Relaxed structures: Ti7Co6

One point defect at a time was put into Ti7Co6: Ti vacancy (6-fold site); O interstitial. The perfect cell has 52 atoms. Its lattice was held, and the atoms relaxed.

Ti7Co6 (R-3m), relaxed in r2SCAN+rVV10:
{"group": "R-3m", "cell": {"a": 4.894, "c": 24.544}, "sites": [["Co", "18h", 0.005, 0.5025, 0.4112], ["Ti", "3a", 0, 0, 0], ["Ti", "6c", 0, 0, 0.1674], ["Ti", "6c", 0, 0, 0.3433], ["Ti", "6c", 0, 0, 0.4476]]}

A neutral Ti vacancy (6-fold site) in Ti7Co6 (R-3m), 52-atom cell, relaxed in r2SCAN:
{"group": "R-3m", "cell": {"a": 9.819, "c": 24.599}, "sites": [["Co", "18h", 0.08, 0.1601, 0.0728], ["Co", "18h", 0.0825, 0.1649, 0.2549], ["Co", "36i", 0.0015, 0.2516, 0.589], ["Ti", "6c", 0, 0, 0.1657], ["Ti", "6c", 0, 0, 0.3418], ["Ti", "6c", 0, 0, 0.4473], ["Ti", "9e", 0, 0.5, 0], ["Ti", "18h", 0.0022, 0.5011, 0.8297], ["Ti", "18h", 0.0044, 0.5022, 0.4471], ["Ti", "18h", 0.0077, 0.5039, 0.6579]]}

A neutral Ti vacancy (6-fold site) in Ti7Co6 (R-3m), 52-atom cell, relaxed in PBEsol:
{"group": "R-3m", "cell": {"a": 9.73, "c": 24.562}, "sites": [["Co", "18h", 0.0806, 0.1612, 0.0724], ["Co", "18h", 0.0824, 0.1647, 0.2548], ["Co", "36i", 0.0019, 0.2519, 0.589], ["Ti", "6c", 0, 0, 0.1654], ["Ti", "6c", 0, 0, 0.3431], ["Ti", "6c", 0, 0, 0.4479], ["Ti", "9e", 0, 0.5, 0], ["Ti", "18h", 0.0014, 0.5007, 0.8301], ["Ti", "18h", 0.0038, 0.5019, 0.4477], ["Ti", "18h", 0.0082, 0.5041, 0.6565]]}

A neutral Ti vacancy (6-fold site) in Ti7Co6 (R-3m), 52-atom cell, relaxed in r2SCAN+rVV10:
{"group": "R-3m", "cell": {"a": 9.788, "c": 24.544}, "sites": [["Co", "18h", 0.0801, 0.1602, 0.0725], ["Co", "18h", 0.0824, 0.1648, 0.2549], ["Co", "36i", 0.0016, 0.2517, 0.5891], ["Ti", "6c", 0, 0, 0.1655], ["Ti", "6c", 0, 0, 0.3421], ["Ti", "6c", 0, 0, 0.4474], ["Ti", "9e", 0, 0.5, 0], ["Ti", "18h", 0.0022, 0.5011, 0.8298], ["Ti", "18h", 0.0043, 0.5022, 0.4472], ["Ti", "18h", 0.0077, 0.5039, 0.6575]]}

A neutral O interstitial in Ti7Co6 (R-3m), 52-atom cell, relaxed in r2SCAN:
53
Lattice="4.9093 8.5032 0 -9.8186 0 0 -4.9093 -2.8344 8.1995" pbc="T T T"
Ti -5.072 5.526 0.005
Ti -4.918 2.791 0.243
Ti -0.032 2.785 0.213
Ti 2.431 7.081 0.233
Ti -2.417 7.09 0.361
Co -8.583 0.709 1.849
Co -1.232 0.726 1.841
Co -6.158 0.73 1.888
Co -3.658 0.735 1.885
Co -7.389 2.807 1.915
Co -2.439 2.823 1.889
Co -1.225 4.988 1.874
Co 1.183 4.975 1.903
Co 0.001 7.089 1.885
Co -6.167 4.954 1.979
Co -3.696 4.961 1.968
Co -4.936 7.085 1.982
Ti -4.884 2.84 2.79
Ti -0.022 2.826 2.776
Ti -2.471 7.121 2.842
Ti 2.462 7.153 2.776
Ti -7.332 4.308 4.026
Ti 0.004 5.718 4.007
Ti -9.805 0.083 4.113
Ti -4.895 0.064 4.063
Ti -7.358 1.472 4.069
Ti -2.43 1.468 4.075
Ti -2.423 4.263 4.114
Ti -4.864 5.73 4.115
Ti -7.34 -1.351 5.369
Ti -12.222 -1.299 5.35
Ti -4.891 2.873 5.358
Ti -9.826 2.867 5.451
Co -8.519 5.13 5.977
Co -3.699 0.746 6.242
Co -7.306 2.906 6.171
Co -6.109 5.003 6.214
Co -1.274 5.058 6.193
Co -9.794 -1.353 6.28
Co -4.898 -1.332 6.264
Co -11.007 0.746 6.315
Co -8.588 0.713 6.268
Co -6.097 0.751 6.258
Co -2.425 2.898 6.316
Co -3.651 4.982 6.269
O -8.712 3.771 7.232
Ti -12.275 -1.431 7.937
Ti -7.347 -1.433 7.946
Ti -4.932 2.841 7.935
Ti -9.797 5.573 8.113
Ti -7.375 1.402 8.181
Ti -2.531 1.377 8.192
Ti -4.919 5.669 8.164

A neutral O interstitial in Ti7Co6 (R-3m), 52-atom cell, relaxed in PBEsol:
53
Lattice="4.8649 8.4262 0 -9.7297 0 0 -4.8649 -2.8087 8.1874" pbc="T T T"
Ti -0.034 2.759 0.245
Ti -4.875 2.759 0.279
Ti 2.41 7.016 0.265
Ti -2.406 7.017 0.362
Co -8.504 0.704 1.847
Co -1.223 0.72 1.84
Co -6.104 0.722 1.882
Co -3.623 0.73 1.882
Co -7.319 2.779 1.912
Co -2.419 2.796 1.889
Co -1.212 4.943 1.872
Co 1.172 4.934 1.901
Co -0.001 7.024 1.879
Co -6.108 4.912 1.975
Co -3.664 4.918 1.963
Co -4.885 7.019 1.973
Ti -4.842 2.819 2.808
Ti -0.018 2.804 2.792
Ti -2.44 7.057 2.844
Ti 2.443 7.085 2.791
Ti -7.267 4.267 4.028
Ti 0.006 5.674 3.999
Ti -9.713 0.086 4.11
Ti -4.847 0.065 4.065
Ti -7.287 1.455 4.055
Ti -2.399 1.458 4.069
Ti -2.401 4.231 4.111
Ti -4.822 5.68 4.097
Ti -12.11 -1.292 5.317
Ti -7.274 -1.344 5.346
Ti -4.85 2.85 5.333
Ti -9.727 2.852 5.428
Co -8.442 5.093 5.98
Co -6.042 0.744 6.248
Co -3.666 0.739 6.234
Co -7.235 2.879 6.169
Co -6.049 4.963 6.207
Co -1.258 5.004 6.187
Co -9.705 -1.337 6.273
Co -4.854 -1.314 6.257
Co -10.909 0.738 6.313
Co -8.513 0.712 6.259
Co -2.407 2.872 6.309
Co -3.616 4.938 6.261
O -8.641 3.733 7.215
Ti -12.168 -1.418 7.888
Ti -7.28 -1.419 7.904
Ti -4.888 2.815 7.89
Ti -9.71 5.52 8.104
Ti -7.308 1.387 8.172
Ti -2.519 1.359 8.185
Ti -9.907 2.646 8.153
Ti -4.873 5.617 8.155

A neutral O interstitial in Ti7Co6 (R-3m), 52-atom cell, relaxed in r2SCAN+rVV10:
53
Lattice="4.8942 8.4771 0 -9.7885 0 0 -4.8942 -2.8257 8.1814" pbc="T T T"
Ti -0.031 2.777 0.222
Ti 2.425 7.06 0.24
Ti -4.902 2.781 0.252
Ti -2.407 7.069 0.364
Co -8.556 0.705 1.843
Co -1.229 0.723 1.837
Co -6.139 0.727 1.883
Co -3.645 0.733 1.88
Co -7.367 2.796 1.91
Co -2.432 2.813 1.884
Co -1.22 4.972 1.869
Co 1.179 4.96 1.898
Co 0.001 7.067 1.879
Co -6.148 4.938 1.977
Co -3.685 4.946 1.964
Co -4.92 7.062 1.977
Ti -4.871 2.832 2.787
Ti -0.021 2.818 2.775
Ti -2.463 7.099 2.838
Ti 2.455 7.129 2.773
Ti -7.311 4.292 4.017
Ti 0.003 5.701 3.998
Ti -9.775 0.083 4.102
Ti -4.88 0.063 4.053
Ti -7.336 1.466 4.061
Ti -2.422 1.464 4.068
Ti -2.416 4.25 4.103
Ti -4.851 5.712 4.107
Ti -12.184 -1.294 5.333
Ti -4.878 2.865 5.341
Ti -7.318 -1.347 5.355
Ti -9.795 2.861 5.438
Co -8.492 5.116 5.964
Co -6.079 0.749 6.245
Co -3.689 0.744 6.23
Co -7.284 2.898 6.161
Co -6.09 4.989 6.202
Co -1.269 5.041 6.18
Co -9.764 -1.347 6.266
Co -4.883 -1.328 6.251
Co -10.974 0.743 6.301
Co -8.563 0.713 6.256
Co -2.419 2.889 6.303
Co -3.638 4.967 6.255
O -8.688 3.763 7.218
Ti -12.236 -1.425 7.909
Ti -7.323 -1.427 7.918
Ti -4.915 2.833 7.907
Ti -9.766 5.553 8.096
Ti -4.901 5.652 8.146
Ti -7.351 1.4 8.163
Ti -2.524 1.372 8.175
Ti -9.954 2.678 8.179
